Relaxed structures: BeZnS2

Hydrostatic pressure was applied to BeZnS2. The atoms and the lattice relaxed at each pressure.

BeZnS2 (P-4m2), relaxed in PBEsol+D3(BJ) (VASP):
{"group": "P-4m2", "cell": {"a": 3.556, "c": 5.114}, "sites": [["Be", "1c", 0.5, 0.5, 0.5], ["S", "2g", 0, 0.5, 0.7215], ["Zn", "1a", 0, 0, 0]]}

BeZnS2 (P-4m2), relaxed in SCAN (VASP):
{"group": "P-4m2", "cell": {"a": 3.599, "c": 5.17}, "sites": [["Be", "1c", 0.5, 0.5, 0.5], ["S", "2g", 0, 0.5, 0.723], ["Zn", "1a", 0, 0, 0]]}

BeZnS2 (P-4m2), at 1.5 GPa, relaxed in PBEsol (Quantum ESPRESSO):
{"group": "P-4m2", "cell": {"a": 3.564, "c": 5.126}, "sites": [["Be", "1c", 0.5, 0.5, 0.5], ["S", "2g", 0, 0.5, 0.7216], ["Zn", "1a", 0, 0, 0]]}

BeZnS2 (P-4m2), at 1.5 GPa, relaxed in PBEsol+D3(BJ) (VASP):
{"group": "P-4m2", "cell": {"a": 3.536, "c": 5.09}, "sites": [["Be", "1c", 0.5, 0.5, 0.5], ["S", "2g", 0, 0.5, 0.7212], ["Zn", "1a", 0, 0, 0]]}

BeZnS2 (P-4m2), at 1.5 GPa, relaxed in SCAN (VASP):
{"group": "P-4m2", "cell": {"a": 3.576, "c": 5.152}, "sites": [["Be", "1c", 0.5, 0.5, 0.5], ["S", "2g", 0, 0.5, 0.7227], ["Zn", "1a", 0, 0, 0]]}

BeZnS2 (P-4m2), at 3 GPa, relaxed in PBEsol (Quantum ESPRESSO):
{"group": "P-4m2", "cell": {"a": 3.545, "c": 5.102}, "sites": [["Be", "1c", 0.5, 0.5, 0.5], ["S", "2g", 0, 0.5, 0.7213], ["Zn", "1a", 0, 0, 0]]}

BeZnS2 (P-4m2), at 3 GPa, relaxed in PBEsol+D3(BJ) (VASP):
{"group": "P-4m2", "cell": {"a": 3.517, "c": 5.068}, "sites": [["Be", "1c", 0.5, 0.5, 0.5], ["S", "2g", 0, 0.5, 0.7209], ["Zn", "1a", 0, 0, 0]]}

BeZnS2 (P-4m2), at 3 GPa, relaxed in SCAN (VASP):
{"group": "P-4m2", "cell": {"a": 3.559, "c": 5.129}, "sites": [["Be", "1c", 0.5, 0.5, 0.5], ["S", "2g", 0, 0.5, 0.7224], ["Zn", "1a", 0, 0, 0]]}

BeZnS2 (P-4m2), at 6 GPa, relaxed in PBEsol (Quantum ESPRESSO):
{"group": "P-4m2", "cell": {"a": 3.51, "c": 5.059}, "sites": [["Be", "1c", 0.5, 0.5, 0.5], ["S", "2g", 0, 0.5, 0.7207], ["Zn", "1a", 0, 0, 0]]}

BeZnS2 (P-4m2), at 6 GPa, relaxed in PBEsol+D3(BJ) (VASP):
{"group": "P-4m2", "cell": {"a": 3.483, "c": 5.028}, "sites": [["Be", "1c", 0.5, 0.5, 0.5], ["S", "2g", 0, 0.5, 0.7203], ["Zn", "1a", 0, 0, 0]]}

BeZnS2 (P-4m2), at 6 GPa, relaxed in SCAN (VASP):
{"group": "P-4m2", "cell": {"a": 3.529, "c": 5.074}, "sites": [["Be", "1c", 0.5, 0.5, 0.5], ["S", "2g", 0, 0.5, 0.7219], ["Zn", "1a", 0, 0, 0]]}
